Relaxed structures: C10H10O2S2

Biaxial strain was applied to C10H10O2S2 in the (010) plane. Positive strain is tensile. The atoms and the rest of the lattice relaxed, so that the only stress is the imposed one.

C10H10O2S2 (C2/c), relaxed in HSE06+D3 (VASP):
{"group": "C2/c", "cell": {"a": 22.385, "b": 5.29, "c": 9.118, "beta": 110.44}, "sites": [["C", "8f", 0.032, 0.001, 0.7411], ["C", "8f", 0.0915, 0.24, 0.1238], ["C", "8f", 0.0984, 0.4435, 0.0289], ["C", "8f", 0.1451, 0.0925, 0.1803], ["C", "8f", 0.1571, 0.4448, 0.0157], ["H", "8f", 0.038, 0.1778, 0.6854], ["H", "8f", 0.0606, 0.4238, 0.4728], ["H", "8f", 0.07, 0.0118, 0.3556], ["H", "8f", 0.1528, 0.0749, 0.7518], ["H", "8f", 0.1752, 0.4232, 0.4512], ["O", "8f", 0.0355, 0.2085, 0.147], ["S", "8f", 0.2034, 0.2032, 0.1171]]}

C10H10O2S2 (C2/c), relaxed in rVV10 (our DFT code):
{"group": "C2/c", "cell": {"a": 22.273, "b": 5.236, "c": 9.01, "beta": 111.24}, "sites": [["C", "8f", 0.0324, 0.0057, 0.2416], ["C", "8f", 0.0929, 0.2418, 0.6234], ["C", "8f", 0.0997, 0.4484, 0.5267], ["C", "8f", 0.1471, 0.0903, 0.6833], ["C", "8f", 0.1592, 0.4497, 0.5138], ["H", "8f", 0.0386, 0.1843, 0.184], ["H", "8f", 0.0611, 0.4169, 0.9687], ["H", "8f", 0.0715, 0.0087, 0.8588], ["H", "8f", 0.155, 0.0801, 0.256], ["H", "8f", 0.1777, 0.4166, 0.9487], ["O", "8f", 0.0354, 0.2105, 0.6445], ["S", "8f", 0.2071, 0.2017, 0.6197]]}

C10H10O2S2 (C2/c), relaxed in r2SCAN+D3(BJ) (our DFT code):
{"group": "C2/c", "cell": {"a": 22.149, "b": 5.272, "c": 9.008, "beta": 111.26}, "sites": [["C", "8f", 0.0324, 0.0035, 0.7415], ["C", "8f", 0.0922, 0.2385, 0.1236], ["C", "8f", 0.0993, 0.443, 0.0282], ["C", "8f", 0.1462, 0.0869, 0.1816], ["C", "8f", 0.1588, 0.4423, 0.0149], ["H", "8f", 0.0385, 0.18, 0.6845], ["H", "8f", 0.0612, 0.4218, 0.4715], ["H", "8f", 0.0714, 0.0105, 0.3581], ["H", "8f", 0.1539, 0.0818, 0.7534], ["H", "8f", 0.1774, 0.4256, 0.4505], ["O", "8f", 0.0353, 0.2085, 0.1457], ["S", "8f", 0.2058, 0.1959, 0.1181]]}

C10H10O2S2 (C2/c), relaxed in r2SCAN+rVV10 (our DFT code):
{"group": "C2/c", "cell": {"a": 22.047, "b": 5.282, "c": 9.011, "beta": 112.11}, "sites": [["C", "8f", 0.0326, 0.0039, 0.2419], ["C", "8f", 0.0922, 0.2373, 0.6239], ["C", "8f", 0.099, 0.4421, 0.5287], ["C", "8f", 0.1466, 0.0846, 0.6817], ["C", "8f", 0.1586, 0.4404, 0.5151], ["H", "8f", 0.0384, 0.1802, 0.1845], ["H", "8f", 0.0605, 0.4219, 0.9723], ["H", "8f", 0.0725, 0.01, 0.8595], ["H", "8f", 0.1545, 0.0847, 0.2532], ["H", "8f", 0.1771, 0.4275, 0.9508], ["O", "8f", 0.0351, 0.208, 0.6459], ["S", "8f", 0.2061, 0.1928, 0.6179]]}

C10H10O2S2 (C2/c), -1.5% biaxial strain in the (010) plane, relaxed in HSE06+D3 (VASP):
{"group": "C2/c", "cell": {"a": 21.972, "b": 5.394, "c": 9.005, "beta": 110.87}, "sites": [["C", "8f", 0.0324, 0.0025, 0.7402], ["C", "8f", 0.092, 0.2391, 0.1228], ["C", "8f", 0.0989, 0.4426, 0.0296], ["C", "8f", 0.1466, 0.0938, 0.1787], ["C", "8f", 0.1588, 0.4458, 0.0169], ["H", "8f", 0.0382, 0.175, 0.6827], ["H", "8f", 0.0603, 0.4259, 0.4739], ["H", "8f", 0.0718, 0.0099, 0.3559], ["H", "8f", 0.1544, 0.0732, 0.7486], ["H", "8f", 0.1773, 0.4219, 0.4536], ["O", "8f", 0.035, 0.2044, 0.1451], ["S", "8f", 0.206, 0.2062, 0.1169]]}

C10H10O2S2 (C2/c), -1.5% biaxial strain in the (010) plane, relaxed in rVV10 (our DFT code):
{"group": "C2/c", "cell": {"a": 21.942, "b": 5.336, "c": 8.873, "beta": 111.2}, "sites": [["C", "8f", 0.0327, 0.0069, 0.2404], ["C", "8f", 0.0932, 0.2424, 0.6225], ["C", "8f", 0.1002, 0.4484, 0.5268], ["C", "8f", 0.1482, 0.0938, 0.6826], ["C", "8f", 0.1608, 0.4519, 0.5149], ["H", "8f", 0.0387, 0.181, 0.1806], ["H", "8f", 0.0611, 0.419, 0.9686], ["H", "8f", 0.0727, 0.0069, 0.8587], ["H", "8f", 0.156, 0.0757, 0.2542], ["H", "8f", 0.1798, 0.4146, 0.9505], ["O", "8f", 0.0348, 0.2073, 0.6426], ["S", "8f", 0.2094, 0.207, 0.6206]]}

C10H10O2S2 (C2/c), -1.5% biaxial strain in the (010) plane, relaxed in r2SCAN+D3(BJ) (our DFT code):
{"group": "C2/c", "cell": {"a": 21.8, "b": 5.369, "c": 8.881, "beta": 111.46}, "sites": [["C", "8f", 0.0327, 0.0049, 0.2406], ["C", "8f", 0.0926, 0.2384, 0.6227], ["C", "8f", 0.0997, 0.4423, 0.5281], ["C", "8f", 0.1475, 0.0898, 0.681], ["C", "8f", 0.1602, 0.4437, 0.5155], ["H", "8f", 0.0386, 0.1771, 0.1815], ["H", "8f", 0.0609, 0.4247, 0.9712], ["H", "8f", 0.0729, 0.0087, 0.8584], ["H", "8f", 0.1553, 0.0779, 0.2519], ["H", "8f", 0.1792, 0.4245, 0.9518], ["O", "8f", 0.0347, 0.205, 0.6439], ["S", "8f", 0.2082, 0.2005, 0.6188]]}

C10H10O2S2 (C2/c), -1.5% biaxial strain in the (010) plane, relaxed in r2SCAN+rVV10 (our DFT code):
{"group": "C2/c", "cell": {"a": 21.774, "b": 5.354, "c": 8.843, "beta": 111.66}, "sites": [["C", "8f", 0.0328, 0.0054, 0.2406], ["C", "8f", 0.0926, 0.2385, 0.6225], ["C", "8f", 0.0998, 0.4429, 0.5275], ["C", "8f", 0.1476, 0.0888, 0.6812], ["C", "8f", 0.1604, 0.4439, 0.515], ["H", "8f", 0.0387, 0.1784, 0.1811], ["H", "8f", 0.0608, 0.4233, 0.9703], ["H", "8f", 0.0732, 0.0084, 0.8593], ["H", "8f", 0.1554, 0.0798, 0.2523], ["H", "8f", 0.1795, 0.4238, 0.9511], ["O", "8f", 0.0346, 0.2052, 0.6433], ["S", "8f", 0.2084, 0.1995, 0.6188]]}

C10H10O2S2 (C2/c), -0.75% biaxial strain in the (010) plane, relaxed in HSE06+D3 (VASP):
{"group": "C2/c", "cell": {"a": 22.139, "b": 5.349, "c": 9.074, "beta": 110.87}, "sites": [["C", "8f", 0.0323, 0.0014, 0.2408], ["C", "8f", 0.0919, 0.2396, 0.6239], ["C", "8f", 0.0987, 0.443, 0.53], ["C", "8f", 0.146, 0.0928, 0.6796], ["C", "8f", 0.1579, 0.4446, 0.5165], ["H", "8f", 0.038, 0.1754, 0.1838], ["H", "8f", 0.0604, 0.4246, 0.9745], ["H", "8f", 0.0712, 0.0103, 0.856], ["H", "8f", 0.1539, 0.0742, 0.2503], ["H", "8f", 0.1762, 0.4236, 0.9525], ["O", "8f", 0.0354, 0.2072, 0.647], ["S", "8f", 0.2048, 0.2035, 0.6165]]}

C10H10O2S2 (C2/c), -0.75% biaxial strain in the (010) plane, relaxed in rVV10 (our DFT code):
{"group": "C2/c", "cell": {"a": 22.109, "b": 5.283, "c": 8.941, "beta": 111.2}, "sites": [["C", "8f", 0.0326, 0.0065, 0.241], ["C", "8f", 0.0931, 0.242, 0.623], ["C", "8f", 0.1, 0.4486, 0.5269], ["C", "8f", 0.1477, 0.0918, 0.6829], ["C", "8f", 0.1601, 0.451, 0.5145], ["H", "8f", 0.0387, 0.1829, 0.1823], ["H", "8f", 0.0612, 0.4176, 0.969], ["H", "8f", 0.0721, 0.0075, 0.8588], ["H", "8f", 0.1555, 0.0783, 0.255], ["H", "8f", 0.1788, 0.4152, 0.9498], ["O", "8f", 0.0352, 0.2088, 0.6437], ["S", "8f", 0.2083, 0.2042, 0.6201]]}

C10H10O2S2 (C2/c), -0.75% biaxial strain in the (010) plane, relaxed in r2SCAN+D3(BJ) (our DFT code):
{"group": "C2/c", "cell": {"a": 21.966, "b": 5.318, "c": 8.948, "beta": 111.46}, "sites": [["C", "8f", 0.0326, 0.0044, 0.241], ["C", "8f", 0.0924, 0.2383, 0.6231], ["C", "8f", 0.0995, 0.4429, 0.5283], ["C", "8f", 0.1469, 0.0878, 0.681], ["C", "8f", 0.1594, 0.443, 0.5151], ["H", "8f", 0.0384, 0.1788, 0.1828], ["H", "8f", 0.061, 0.4226, 0.9719], ["H", "8f", 0.0723, 0.009, 0.8582], ["H", "8f", 0.1546, 0.0806, 0.2522], ["H", "8f", 0.1782, 0.4248, 0.9512], ["O", "8f", 0.035, 0.2067, 0.6449], ["S", "8f", 0.207, 0.1977, 0.618]]}

C10H10O2S2 (C2/c), -0.75% biaxial strain in the (010) plane, relaxed in r2SCAN+rVV10 (our DFT code):
{"group": "C2/c", "cell": {"a": 21.939, "b": 5.305, "c": 8.91, "beta": 111.66}, "sites": [["C", "8f", 0.0326, 0.0051, 0.7411], ["C", "8f", 0.0924, 0.238, 0.1228], ["C", "8f", 0.0996, 0.4432, 0.0278], ["C", "8f", 0.147, 0.0865, 0.1812], ["C", "8f", 0.1596, 0.4431, 0.0149], ["H", "8f", 0.0385, 0.1803, 0.6827], ["H", "8f", 0.061, 0.4217, 0.4709], ["H", "8f", 0.0726, 0.009, 0.3591], ["H", "8f", 0.1547, 0.0829, 0.7524], ["H", "8f", 0.1786, 0.4242, 0.4509], ["O", "8f", 0.0349, 0.2065, 0.1442], ["S", "8f", 0.2072, 0.1966, 0.1183]]}

C10H10O2S2 (C2/c), +0.75% biaxial strain in the (010) plane, relaxed in HSE06+D3 (VASP):
{"group": "C2/c", "cell": {"a": 22.473, "b": 5.268, "c": 9.211, "beta": 110.87}, "sites": [["C", "8f", 0.032, 0.0008, 0.7417], ["C", "8f", 0.0912, 0.2388, 0.1247], ["C", "8f", 0.0978, 0.4425, 0.03], ["C", "8f", 0.1445, 0.0898, 0.1804], ["C", "8f", 0.1561, 0.4422, 0.0162], ["H", "8f", 0.0378, 0.1787, 0.6868], ["H", "8f", 0.0601, 0.4235, 0.4745], ["H", "8f", 0.07, 0.0121, 0.3557], ["H", "8f", 0.1524, 0.078, 0.7516], ["H", "8f", 0.174, 0.4259, 0.4518], ["O", "8f", 0.0355, 0.209, 0.1483], ["S", "8f", 0.2024, 0.199, 0.1167]]}

C10H10O2S2 (C2/c), +0.75% biaxial strain in the (010) plane, relaxed in rVV10 (our DFT code):
{"group": "C2/c", "cell": {"a": 22.443, "b": 5.188, "c": 9.076, "beta": 111.2}, "sites": [["C", "8f", 0.0323, 0.0065, 0.2421], ["C", "8f", 0.0927, 0.2413, 0.6243], ["C", "8f", 0.0994, 0.4485, 0.5273], ["C", "8f", 0.1465, 0.0887, 0.6842], ["C", "8f", 0.1584, 0.4491, 0.5142], ["H", "8f", 0.0385, 0.1872, 0.1854], ["H", "8f", 0.0611, 0.416, 0.9694], ["H", "8f", 0.0708, 0.0081, 0.8587], ["H", "8f", 0.1544, 0.0824, 0.2572], ["H", "8f", 0.1767, 0.4169, 0.9489], ["O", "8f", 0.0356, 0.2112, 0.6457], ["S", "8f", 0.206, 0.1996, 0.6201]]}

C10H10O2S2 (C2/c), +0.75% biaxial strain in the (010) plane, relaxed in r2SCAN+D3(BJ) (our DFT code):
{"group": "C2/c", "cell": {"a": 22.298, "b": 5.24, "c": 9.083, "beta": 111.46}, "sites": [["C", "8f", 0.0323, 0.0033, 0.2421], ["C", "8f", 0.0919, 0.2376, 0.6243], ["C", "8f", 0.0989, 0.4426, 0.529], ["C", "8f", 0.1455, 0.0844, 0.6817], ["C", "8f", 0.1578, 0.4406, 0.5152], ["H", "8f", 0.0383, 0.1813, 0.1859], ["H", "8f", 0.061, 0.421, 0.973], ["H", "8f", 0.0711, 0.0107, 0.8581], ["H", "8f", 0.1532, 0.0849, 0.2534], ["H", "8f", 0.1762, 0.4273, 0.9509], ["O", "8f", 0.0354, 0.2093, 0.6468], ["S", "8f", 0.2046, 0.1924, 0.6177]]}

C10H10O2S2 (C2/c), +0.75% biaxial strain in the (010) plane, relaxed in r2SCAN+rVV10 (our DFT code):
{"group": "C2/c", "cell": {"a": 22.271, "b": 5.226, "c": 9.045, "beta": 111.66}, "sites": [["C", "8f", 0.0323, 0.0038, 0.2421], ["C", "8f", 0.0919, 0.2377, 0.6239], ["C", "8f", 0.0988, 0.4431, 0.5281], ["C", "8f", 0.1457, 0.084, 0.682], ["C", "8f", 0.1578, 0.441, 0.5145], ["H", "8f", 0.0383, 0.1826, 0.1856], ["H", "8f", 0.0608, 0.4204, 0.9714], ["H", "8f", 0.0714, 0.0107, 0.8589], ["H", "8f", 0.1535, 0.086, 0.2542], ["H", "8f", 0.1763, 0.4265, 0.9499], ["O", "8f", 0.0353, 0.2093, 0.6461], ["S", "8f", 0.2048, 0.1922, 0.618]]}

C10H10O2S2 (C2/c), +1.5% biaxial strain in the (010) plane, relaxed in HSE06+D3 (VASP):
{"group": "C2/c", "cell": {"a": 22.641, "b": 5.239, "c": 9.279, "beta": 110.87}, "sites": [["C", "8f", 0.0318, 0.0001, 0.2422], ["C", "8f", 0.0909, 0.2385, 0.6256], ["C", "8f", 0.0976, 0.4419, 0.5309], ["C", "8f", 0.1438, 0.0882, 0.6812], ["C", "8f", 0.1554, 0.4403, 0.5168], ["H", "8f", 0.0377, 0.1793, 0.1882], ["H", "8f", 0.0602, 0.4232, 0.9756], ["H", "8f", 0.0694, 0.0129, 0.8556], ["H", "8f", 0.1516, 0.0797, 0.2526], ["H", "8f", 0.1732, 0.4282, 0.9524], ["O", "8f", 0.0357, 0.2103, 0.6494], ["S", "8f", 0.2012, 0.1959, 0.6171]]}

C10H10O2S2 (C2/c), +1.5% biaxial strain in the (010) plane, relaxed in rVV10 (our DFT code):
{"group": "C2/c", "cell": {"a": 22.61, "b": 5.147, "c": 9.143, "beta": 111.2}, "sites": [["C", "8f", 0.0322, 0.0065, 0.2426], ["C", "8f", 0.0924, 0.2411, 0.6251], ["C", "8f", 0.099, 0.4483, 0.5276], ["C", "8f", 0.146, 0.0878, 0.6852], ["C", "8f", 0.1575, 0.4483, 0.5144], ["H", "8f", 0.0385, 0.1891, 0.187], ["H", "8f", 0.0609, 0.4157, 0.9696], ["H", "8f", 0.0702, 0.0085, 0.8587], ["H", "8f", 0.1539, 0.0835, 0.2587], ["H", "8f", 0.1755, 0.4177, 0.9488], ["O", "8f", 0.0358, 0.2121, 0.6467], ["S", "8f", 0.2049, 0.1981, 0.6206]]}

C10H10O2S2 (C2/c), +1.5% biaxial strain in the (010) plane, relaxed in r2SCAN+D3(BJ) (our DFT code):
{"group": "C2/c", "cell": {"a": 22.464, "b": 5.205, "c": 9.151, "beta": 111.46}, "sites": [["C", "8f", 0.0322, 0.003, 0.2426], ["C", "8f", 0.0916, 0.2375, 0.625], ["C", "8f", 0.0984, 0.4424, 0.5294], ["C", "8f", 0.1449, 0.0835, 0.6826], ["C", "8f", 0.1568, 0.4396, 0.5154], ["H", "8f", 0.0382, 0.1827, 0.1873], ["H", "8f", 0.0608, 0.4207, 0.9733], ["H", "8f", 0.0705, 0.0113, 0.858], ["H", "8f", 0.1526, 0.0859, 0.2546], ["H", "8f", 0.1751, 0.4283, 0.9509], ["O", "8f", 0.0355, 0.2104, 0.6478], ["S", "8f", 0.2034, 0.1907, 0.6181]]}

C10H10O2S2 (C2/c), +1.5% biaxial strain in the (010) plane, relaxed in r2SCAN+rVV10 (our DFT code):
{"group": "C2/c", "cell": {"a": 22.437, "b": 5.188, "c": 9.112, "beta": 111.66}, "sites": [["C", "8f", 0.0322, 0.0041, 0.2424], ["C", "8f", 0.0916, 0.2371, 0.6245], ["C", "8f", 0.0984, 0.443, 0.5287], ["C", "8f", 0.1449, 0.0823, 0.6824], ["C", "8f", 0.1569, 0.4401, 0.5148], ["H", "8f", 0.0382, 0.1847, 0.1868], ["H", "8f", 0.0606, 0.4195, 0.9722], ["H", "8f", 0.0708, 0.0106, 0.8586], ["H", "8f", 0.1527, 0.0883, 0.2546], ["H", "8f", 0.1752, 0.4271, 0.9501], ["O", "8f", 0.0354, 0.21, 0.647], ["S", "8f", 0.2035, 0.1899, 0.618]]}

C10H10O2S2 (C2/c), +1.5% biaxial strain in the (010) plane, other dimensions held, relaxed in HSE06+D3 (VASP):
{"group": "C2/c", "cell": {"a": 22.641, "b": 5.3, "c": 9.279, "beta": 110.87}, "sites": [["C", "8f", 0.0318, 0.0007, 0.7421], ["C", "8f", 0.0908, 0.2377, 0.6256], ["C", "8f", 0.0974, 0.4398, 0.5315], ["C", "8f", 0.1437, 0.0893, 0.6808], ["C", "8f", 0.1552, 0.4391, 0.5175], ["H", "8f", 0.0377, 0.1764, 0.1881], ["H", "8f", 0.06, 0.4267, 0.9765], ["H", "8f", 0.0694, 0.0138, 0.8556], ["H", "8f", 0.1516, 0.0772, 0.2518], ["H", "8f", 0.173, 0.4302, 0.9534], ["O", "8f", 0.0356, 0.2088, 0.6493], ["S", "8f", 0.2011, 0.1972, 0.6172]]}

C10H10O2S2 (C2/c), +1.5% biaxial strain in the (010) plane, other dimensions held, relaxed in rVV10 (our DFT code):
{"group": "C2/c", "cell": {"a": 22.61, "b": 5.237, "c": 9.143, "beta": 111.2}, "sites": [["C", "8f", 0.0321, 0.0042, 0.2424], ["C", "8f", 0.0921, 0.2405, 0.6248], ["C", "8f", 0.0986, 0.4456, 0.5282], ["C", "8f", 0.1458, 0.0899, 0.6843], ["C", "8f", 0.1572, 0.4469, 0.515], ["H", "8f", 0.0384, 0.1836, 0.1866], ["H", "8f", 0.0605, 0.4204, 0.9707], ["H", "8f", 0.0703, 0.0107, 0.8584], ["H", "8f", 0.1538, 0.0792, 0.2572], ["H", "8f", 0.1752, 0.4202, 0.9498], ["O", "8f", 0.0355, 0.2108, 0.6464], ["S", "8f", 0.2047, 0.2004, 0.6203]]}

C10H10O2S2 (C2/c), +1.5% biaxial strain in the (010) plane, other dimensions held, relaxed in r2SCAN+D3(BJ) (our DFT code):
{"group": "C2/c", "cell": {"a": 22.464, "b": 5.28, "c": 9.151, "beta": 111.46}, "sites": [["C", "8f", 0.0321, 0.0011, 0.7425], ["C", "8f", 0.0914, 0.2371, 0.1249], ["C", "8f", 0.0981, 0.44, 0.0297], ["C", "8f", 0.1448, 0.0859, 0.1823], ["C", "8f", 0.1566, 0.4384, 0.0159], ["H", "8f", 0.0382, 0.1781, 0.6872], ["H", "8f", 0.0604, 0.4252, 0.4736], ["H", "8f", 0.0705, 0.0133, 0.3579], ["H", "8f", 0.1526, 0.0814, 0.7542], ["H", "8f", 0.1747, 0.4308, 0.4515], ["O", "8f", 0.0354, 0.2094, 0.1476], ["S", "8f", 0.2033, 0.1932, 0.1183]]}

C10H10O2S2 (C2/c), +1.5% biaxial strain in the (010) plane, other dimensions held, relaxed in r2SCAN+rVV10 (our DFT code):
{"group": "C2/c", "cell": {"a": 22.437, "b": 5.271, "c": 9.112, "beta": 111.66}, "sites": [["C", "8f", 0.0321, 0.0021, 0.7422], ["C", "8f", 0.0913, 0.2366, 0.1242], ["C", "8f", 0.098, 0.4403, 0.029], ["C", "8f", 0.1447, 0.0843, 0.1817], ["C", "8f", 0.1566, 0.4385, 0.0152], ["H", "8f", 0.0381, 0.1796, 0.6865], ["H", "8f", 0.0603, 0.4241, 0.4728], ["H", "8f", 0.0708, 0.0125, 0.3583], ["H", "8f", 0.1526, 0.084, 0.7536], ["H", "8f", 0.1748, 0.43, 0.4509], ["O", "8f", 0.0352, 0.2088, 0.1467], ["S", "8f", 0.2033, 0.1919, 0.1177]]}
